Crystal record: Tl2CdZnF6 (Fm-3m)

Tl2CdZnF6 was derived from Rb2CdZnF6 (Fm-3m) by replacing Rb by Cs, then replacing Cs by Tl.

Method
Our DFT code relaxed the cell in HSE06, with our DFT code's soft PAW datasets, plane waves to 420 eV, Gaussian smearing of 0.02 eV. That geometry also served for G0W0@PBE (VASP). A copy was also relaxed with r2SCAN (our DFT code).

Computing times, on virtual CPUs of a shared AMD EPYC server
Method | k-points | One run
HSE06 (our DFT code) | 5×5×5 | 39 s on 2 CPUs
r2SCAN (our DFT code) | 5×5×5 | 19 s on 1 CPU
HLE17 (VASP) | 5×5×5 | not given
MS2 (GPAW) | 5×5×5 | not given
DD-RSH-CAM (our DFT code) | 3×3×3 | 38 s on 1 CPU
G0W0@PBE (VASP) | 3×3×3 | not given
evGW0@r2SCAN (VASP) | 3×3×3 | not given
G0W0+BSE (VASP) | 4×4×4 | not given
One run is the wall time to compute the 10-atom cell from scratch, at fixed geometry with those k-points, plus any analysis of its bands, orbitals and charges, which differs between methods. One run of DD-RSH-CAM (our DFT code) leaves out the run for its permittivity. The time of a method with +BSE in its name includes its semilocal bands and screening, but not the run whose gap it borrows.

The G0W0@PBE k-mesh misses a band edge, which was reached by a step of 0.58 eV along the r2SCAN bands. Spin-orbit coupling is left out of the properties listed below, though the crystal holds Tl.

Structure
The crystal is cubic (Fm-3m). Its primitive cell in extended XYZ format, in Å:
10
Lattice="0 4.2963 4.2963 4.2963 0 4.2963 4.2963 4.2963 0" pbc="T T T"
F 2.242 4.296 4.296
F 6.351 4.296 4.296
F 4.296 2.242 4.296
F 4.296 6.351 4.296
F 4.296 4.296 2.242
F 4.296 4.296 6.351
Zn 4.296 4.296 4.296
Tl 2.148 2.148 2.148
Tl 6.444 6.444 6.444
Cd 0 0 0

Properties
Property | HSE06 | G0W0@PBE | r2SCAN
Band gap (eV) | 5.23 | 6.29 | 4.48
Formation energy (eV/atom) | −2.173 | n/a | −2.311
Volume per atom (Å³) | 15.86 | n/a | 15.42
Harmonic-mean electron mass (m_e) | n/a | n/a | 0.570
Highest TO phonon at Γ (cm⁻¹) | 481 | n/a | 498

In HSE06 the gap is direct. The self-consistent evGW0@r2SCAN in the program VASP gives a band gap of 6.90 eV. HLE17 in the program VASP disagrees on the harmonic-mean electron mass, giving 0.729 m_e. Excitons were added by the Bethe-Salpeter equation (G0W0+BSE, in VASP), on PBEsol bands moved rigidly to the gap of G0W0@PBE. In tests, such excitons' binding energies lay up to 35% above those of published calculations. The ions are held still. In a polar crystal their screening weakens the real binding, at times severalfold if it is well under 1 eV. The equation's k-mesh and limited bands can put its refractive index 5% off, or 10% near the absorption edge. Too narrow a borrowed gap puts the excitons too low by as much, and an index too high. In G0W0+BSE, the lowest direct exciton's binding energy is 0.86 eV and the mean refractive index at 589 nm is 1.88. The binding energy counts from the smallest direct gap, and that exciton is dark or weak.

Stability
At 0 K, HSE06 finds no imaginary vibration at the zone centre, though PBEsol in our DFT code finds it unstable, with imaginary vibration at the zone centre (down to 29i cm⁻¹).